Crystal record: MnCd3 (P4/mmm)

MnCd3 was modelled from MnZn3 (Pm-3m) by replacing Zn by Cd.

PBEsol: plane-wave DFT (VASP), gave the structure
PET-OMat-S: machine-learned potential, relaxed for itself

Computing times, on virtual CPUs of a shared server
Method | k-points | One run
PBEsol (VASP) | 10×10×6 | 3.6 min on 8 CPUs
PET-OMat-S | n/a | under 1 s on 1 CPU
One run is the wall time to compute the 8-atom cell from scratch, at fixed geometry with those k-points, plus any analysis of its bands, orbitals and charges, which differs between methods.

The density of states is a broadened average over interpolated bands, and can be 20% or more from the value at the Fermi level itself. The formation energy's elemental references include antiferromagnetic fcc Mn. Bulk MnCd3 was computed with one antiparallel order, which can lower its symmetry. At its relaxed geometry under PBEsol, the parallel order ends about 35 meV per magnetic atom higher, and no other order was tried.

data_MnCd3
_symmetry_space_group_name_H-M 'P4/mmm'
_symmetry_Int_Tables_number 123
_cell_length_a 4.318
_cell_length_b 4.318
_cell_length_c 3.956
_cell_angle_alpha 90
_cell_angle_beta 90
_cell_angle_gamma 90
loop_
_atom_site_label
_atom_site_fract_x
_atom_site_fract_y
_atom_site_fract_z
Mn1 0 0 0
Cd1 0 0.5 0.5
Cd2 0.5 0.5 0

Method | Formation energy (eV/atom) | Volume per atom (Å³) | Bulk modulus (GPa) | Density of states within 0.4 eV of E_F (states/eV per atom)
PBEsol | 0.184 | 18.44 | n/a | 0.50
PET-OMat-S | 0.160 | 18.13 | 52 | n/a

It has no band gap in PBEsol, and the states at the Fermi level are mainly Mn d.

At 0 K, PET-OMat-S finds no imaginary vibration in a supercell of 32 atoms. In PBEsol it is unstable against its elements.